Relaxed structures: Cu3BiS3

In Cu3BiS3, one Bi atom in 4 was replaced by Ge or Pb. All runs used one cell of 28 atoms, in which the atoms and the lattice relaxed.

Cu3BiS3 (P212121), relaxed in PBE (VASP):
{"group": "P2_12_12_1", "cell": {"a": 6.888, "b": 7.72, "c": 10.405}, "sites": [["Bi", "4a", 0.1401, 0.3114, 0.2614], ["Cu", "4a", 0.0301, 0.946, 0.5481], ["Cu", "4a", 0.0868, 0.2864, 0.6006], ["Cu", "4a", 0.155, 0.1541, 0.9056], ["S", "4a", 0.0676, 0.6903, 0.4296], ["S", "4a", 0.0907, 0.673, 0.0678], ["S", "4a", 0.0984, 0.9416, 0.7601]]}

Ge substituting for Bi in Cu3BiS3 (P212121), 1 in 4, relaxed in PBE (VASP):
28
Lattice="6.853 -0.024 0.0179 -0.0273 7.8435 0.0245 0.0272 0.0334 10.1899" pbc="T T T"
Cu 3.269 0.431 0.39
S 0.57 5.31 0.644
S 6.358 1.474 0.741
Cu 2.789 5.577 0.975
Cu 4.473 2.702 1.067
S 4.023 4.409 2.485
Bi 5.855 6.326 2.472
S 2.733 0.416 2.602
Bi 0.981 2.412 2.666
Cu 4.042 1.436 4.122
Cu 2.358 6.635 4.171
S 0.453 5.397 4.409
S 6.257 1.306 4.46
Cu 3.57 4.417 4.735
Cu 0.204 7.388 5.592
S 2.832 2.532 5.722
S 3.875 6.398 5.903
Cu 0.656 2.127 6.226
Cu 5.757 5.162 6.168
S 6.227 3.444 7.548
Bi 4.386 1.547 7.579
Ge 2.521 5.61 7.756
S 0.804 7.399 7.759
Cu 6.233 6.284 9.145
Cu 1.066 1.275 9.164
S 2.948 2.504 9.539
S 4.019 6.519 9.452
Cu 6.68 3.502 9.761

Pb substituting for Bi in Cu3BiS3 (P212121), 1 in 4, relaxed in PBE (VASP):
28
Lattice="6.8983 -0.1085 -0.0025 -0.1197 7.8355 0.0547 -0.0041 0.0757 10.2445" pbc="T T T"
Cu 3.227 0.399 0.495
S 0.53 5.374 0.6
S 6.395 1.438 0.765
Cu 4.488 2.65 1.016
Cu 2.746 5.6 1.033
S 4 4.33 2.445
Bi 5.842 6.241 2.454
S 2.724 0.46 2.692
Bi 0.975 2.451 2.733
Cu 4.037 1.586 4.172
Cu 2.289 6.591 4.225
S 0.403 5.353 4.403
S 6.246 1.295 4.464
Cu 3.556 4.308 4.691
Cu -0.065 7.326 5.518
S 2.746 2.514 5.823
S 3.961 6.329 5.785
Cu 5.737 4.956 6.13
Cu 0.582 1.878 6.457
Bi 4.351 1.415 7.593
S 6.21 3.327 7.587
S 0.643 7.56 7.696
Pb 2.382 5.344 7.792
Cu 0.976 1.31 9.26
Cu 6.238 6.638 9.337
S 2.941 2.459 9.554
S 4.021 6.62 9.627
Cu 6.661 3.485 9.807
